Relaxed structures: TaPt4

In TaPt4, a fraction x of the Ta atoms was replaced by Nb. Every composition used one cell of 10 atoms with 2 of these sites, and the atoms and the lattice relaxed.

TaPt4 (I4/m), relaxed in MS0 (VASP):
{"group": "I4/m", "cell": {"a": 6.226, "c": 3.892}, "sites": [["Pt", "8h", 0.1021, 0.297, 0.5], ["Ta", "2a", 0, 0, 0]]}

TaPt4 (I4/m), relaxed in HSEsol+SOC (our DFT code):
{"group": "I4/m", "cell": {"a": 6.235, "c": 3.887}, "sites": [["Pt", "8h", 0.1018, 0.2965, 0.5], ["Ta", "2a", 0, 0, 0]]}

TaNbPt8 (P4/m), relaxed in PBEsol (our DFT code):
{"group": "P4/m", "cell": {"a": 6.262, "c": 3.913}, "sites": [["Nb", "1a", 0, 0, 0], ["Pt", "4j", 0.2035, 0.3986, 0], ["Pt", "4k", 0.1026, 0.703, 0.5], ["Ta", "1d", 0.5, 0.5, 0.5]]}

TaNbPt8 (P4/m), relaxed in MS0 (VASP):
{"group": "P4/m", "cell": {"a": 6.229, "c": 3.894}, "sites": [["Nb", "1a", 0, 0, 0], ["Pt", "4j", 0.2031, 0.3988, 0], ["Pt", "4k", 0.1028, 0.7023, 0.5], ["Ta", "1d", 0.5, 0.5, 0.5]]}

TaNbPt8 (P4/m), relaxed in r2SCAN+SOC (our DFT code):
{"group": "P4/m", "cell": {"a": 6.296, "c": 3.928}, "sites": [["Nb", "1a", 0, 0, 0], ["Pt", "4j", 0.2038, 0.3985, 0], ["Pt", "4k", 0.1028, 0.7028, 0.5], ["Ta", "1d", 0.5, 0.5, 0.5]]}

TaNbPt8 (P4/m), relaxed in HSE06 (our DFT code):
{"group": "P4/m", "cell": {"a": 6.29, "c": 3.908}, "sites": [["Nb", "1a", 0, 0, 0], ["Pt", "4j", 0.2044, 0.3986, 0], ["Pt", "4k", 0.1023, 0.7037, 0.5], ["Ta", "1d", 0.5, 0.5, 0.5]]}

TaNbPt8 (P4/m), relaxed in HSEsol+SOC (our DFT code):
{"group": "P4/m", "cell": {"a": 6.235, "c": 3.887}, "sites": [["Nb", "1a", 0, 0, 0], ["Pt", "4j", 0.2037, 0.3986, 0], ["Pt", "4k", 0.102, 0.703, 0.5], ["Ta", "1d", 0.5, 0.5, 0.5]]}

NbPt4 (I4/m), relaxed in PBEsol (our DFT code):
{"group": "I4/m", "cell": {"a": 6.26, "c": 3.914}, "sites": [["Nb", "2a", 0, 0, 0], ["Pt", "8h", 0.1019, 0.2969, 0.5]]}

NbPt4 (I4/m), relaxed in MS0 (VASP):
{"group": "I4/m", "cell": {"a": 6.232, "c": 3.895}, "sites": [["Nb", "2a", 0, 0, 0], ["Pt", "8h", 0.1019, 0.2976, 0.5]]}

NbPt4 (I4/m), relaxed in r2SCAN+SOC (our DFT code):
{"group": "I4/m", "cell": {"a": 6.297, "c": 3.93}, "sites": [["Nb", "2a", 0, 0, 0], ["Pt", "8h", 0.1021, 0.297, 0.5]]}

NbPt4 (I4/m), relaxed in HSE06 (our DFT code):
{"group": "I4/m", "cell": {"a": 6.288, "c": 3.908}, "sites": [["Nb", "2a", 0, 0, 0], ["Pt", "8h", 0.1018, 0.296, 0.5]]}

NbPt4 (I4/m), relaxed in HSEsol+SOC (our DFT code):
{"group": "I4/m", "cell": {"a": 6.233, "c": 3.887}, "sites": [["Nb", "2a", 0, 0, 0], ["Pt", "8h", 0.1017, 0.2968, 0.5]]}
